Relaxed structures: CdPTe3

In CdPTe3, every P atom was replaced by N, As or Sb. Each began in the structure of CdPTe3, and the atoms and the lattice relaxed within its symmetry.

CdAsTe3 (C2/m), unstable to distortion according to a learned potential, relaxed in PBE+D3(BJ) (Quantum ESPRESSO):
{"group": "C2/m", "cell": {"a": 7.016, "b": 12.207, "c": 7.551, "beta": 107.62}, "sites": [["As", "4i", 0.058, 0, 0.1763], ["Cd", "4g", 0, 0.3323, 0], ["Te", "4i", 0.2351, 0.5, 0.2721], ["Te", "8j", 0.2338, 0.3233, 0.7247]]}

CdAsTe3 (C2/m), held on the lattice of CdPTe3, relaxed in PBE+D3(BJ) (Quantum ESPRESSO):
{"group": "C2/m", "cell": {"a": 6.982, "b": 12.096, "c": 7.439, "beta": 107.74}, "sites": [["As", "4i", 0.0597, 0, 0.1784], ["Cd", "4g", 0, 0.3326, 0], ["Te", "4i", 0.2365, 0.5, 0.2771], ["Te", "8j", 0.2308, 0.3219, 0.7202]]}
